Relaxed structures: RuIr2Co

Films of RuIr2Co with (010) faces were cut to different thicknesses. Each has the bulk's composition, and bare surfaces. Indices refer to the conventional cell of the ordered crystal (Cm). The in-plane lattice was held at the bulk's, and all atoms relaxed.

The (010) surface of RuIr2Co (Cm), 4.0 Å film, spin-polarized, relaxed in PBEsol:
12
Lattice="8.4617 0.0003 0 -0.0244 4.5933 0 0 0 15.6835" pbc="T T F"
Ir 3.165 0.669 6.579
Ru 1.073 3.947 6.619
Ir 5.24 3.922 6.586
Co 7.407 0.645 6.701
Ru 5.286 1.636 7.842
Ir 1.026 1.674 7.842
Co 3.175 2.939 7.842
Ir 7.368 2.95 7.842
Co 7.407 0.645 8.983
Ir 3.165 0.669 9.104
Ru 1.073 3.947 9.064
Ir 5.24 3.922 9.097

The (010) surface of RuIr2Co (Cm), 5.4 Å film, spin-polarized, relaxed in PBEsol:
16
Lattice="8.4617 0.0003 0 -0.0244 4.5933 0 0 0 17.0252" pbc="T T F"
Ir 3.168 0.724 6.596
Ru 1.104 3.866 6.615
Ir 5.222 3.888 6.598
Co 7.388 0.684 6.772
Ir 1.027 1.59 7.811
Ru 5.295 1.593 7.838
Co 3.163 3.005 7.788
Ir 7.381 3.024 7.803
Ir 3.162 0.728 9.222
Co 7.406 0.708 9.237
Ru 1.052 3.89 9.188
Ir 5.246 3.886 9.214
Co 3.145 2.981 10.253
Ir 1.004 1.591 10.428
Ru 5.347 1.57 10.41
Ir 7.387 3.021 10.43

The (010) surface of RuIr2Co (Cm), 6.7 Å film, spin-polarized, relaxed in PBEsol:
20
Lattice="8.4617 0.0003 0 -0.0244 4.5933 0 0 0 18.3669" pbc="T T F"
Ir 3.176 0.803 6.609
Ru 1.128 3.849 6.606
Ir 5.2 3.87 6.615
Co 7.392 0.672 6.746
Ir 1.011 1.566 7.794
Ru 5.308 1.577 7.828
Ir 7.394 3.018 7.8
Co 3.146 3.016 7.889
Co 7.411 0.745 9.183
Ir 3.147 0.802 9.183
Ru 1.058 3.82 9.183
Ir 5.246 3.825 9.183
Ru 5.308 1.577 10.539
Co 3.146 3.016 10.478
Ir 1.011 1.566 10.573
Ir 7.394 3.018 10.567
Co 7.392 0.672 11.621
Ir 3.176 0.803 11.757
Ru 1.128 3.849 11.761
Ir 5.2 3.87 11.752
